Y3AlSi6N8O6 (Cm)

Y3AlSi6N8O6 was derived from Y2Si3N4O3 (P-421m) by replacing 25% of the Y by Sc in an ordered pattern, then replacing Sc by Al.

How was it computed?
VASP relaxed the cell in PBEsol, with PBE PAW potentials (N, O, Al, Si, Y_sv), a 520 eV cutoff, Gaussian smearing of 0.02 eV, at least 30 steps in each loop of a response to a field. A copy was also relaxed with the machine-learned potential MACE-MPA-0.

Computing times, on virtual CPUs of a shared server
Method | k-points | One run
PBEsol (VASP) | 3×3×5 | 4.7 min on 1 CPU
MACE-MPA-0 | n/a | under 1 s on 1 CPU
One run is the wall time to compute the 24-atom cell from scratch, at fixed geometry with those k-points, plus any analysis of its bands, orbitals and charges, which differs between methods.

A machine-learned potential finds that this structure, once disturbed, distorts and gains at least 46 meV per atom.

Where are the atoms?
Monoclinic, Cm (No. 8), with a = 10.574 Å, b = 10.692 Å, c = 4.824 Å, β = 92.4°
N 4b (0.2773, 0.1254, 0.773), 4b (0.1987, 0.3749, 0.775), 4b (0.1311, 0.2219, 0.211), 4b (0.3745, 0.3072, 0.204)
O 2a (0.3456, 0, 0.286), 4b (0.4941, 0.3697, 0.726), 2a (0.0458, 0, 0.222), 2a (0.4883, 0, 0.824), 2a (0.6251, 0, 0.281)
Si 2a (0.3407, 0, 0.942), 4b (0.0099, 0.1424, 0.064), 2a (0.6406, 0, 0.945), 4b (0.2486, 0.2556, 0.990)
Al 2a (0.1994, 0, 0.501)
Y 4b (0.0045, 0.3266, 0.501), 2a (0.8368, 0, 0.510)

What does the calculation predict?
Method | Band gap (eV) | Formation energy (eV/atom) | Volume per atom (Å³) | Harmonic-mean electron mass (m_e)
PBEsol | 2.35 | −2.048 | 11.35 | 0.514
MACE-MPA-0 | n/a | −2.021 | 11.71 | n/a

In PBEsol the gap is indirect; the valence edge is mainly N p.

What is known of its stability?
At 0 K, MACE-MPA-0 finds it unstable, with imaginary vibration at the zone centre (down to 120i cm⁻¹).